Computed properties of ZrTi4N5 (R-3m)

The starting structure is that of TiN (Fm-3m), with 1/5 of the Ti replaced by Zr in one ordered arrangement.

Structure relaxed by LDA in the program Quantum ESPRESSO. Relaxed separately: the machine-learned potential MACE-MPA-0.

Computing times, on virtual CPUs of a shared server
Method | k-points | One run
LDA (Quantum ESPRESSO) | 12×12×12 | 7.8 min on 8 CPUs
r2SCAN (VASP) | 12×12×12 | not given
MACE-MPA-0 | n/a | 1.1 s on 1 CPU
One run is the wall time to compute the 10-atom cell from scratch, at fixed geometry with those k-points, plus any analysis of its bands, orbitals and charges, which differs between methods.

The density of states is a broadened average over interpolated bands, and can be 20% or more from the value at the Fermi level itself. The k-mesh alone can make changes of about 3% in the density of states, so its trend here is hardly resolved.

data_ZrTi4N5
_symmetry_space_group_name_H-M 'R-3m'
_symmetry_Int_Tables_number 166
_cell_length_a 3.003
_cell_length_b 3.003
_cell_length_c 36.823
_cell_angle_alpha 90
_cell_angle_beta 90
_cell_angle_gamma 120
loop_
_atom_site_label
_atom_site_fract_x
_atom_site_fract_y
_atom_site_fract_z
N1 0 0 0
N2 0 0 0.3979
N3 0 0 0.2045
Ti1 0 0 0.301
Ti2 0 0 0.0971
Zr1 0 0 0.5

Formation energy (eV/atom): LDA gives −2.160, MACE-MPA-0 gives −1.744
Volume per atom (Å³): LDA gives 9.59, MACE-MPA-0 gives 10.09
Bulk modulus (GPa): MACE-MPA-0 gives 253
Density of states at E_F (states/eV per atom): LDA gives 0.39

It has no band gap in LDA, and the states at the Fermi level are mainly Ti d.

At 0 K, MACE-MPA-0 finds no imaginary vibration in a supercell of 40 atoms.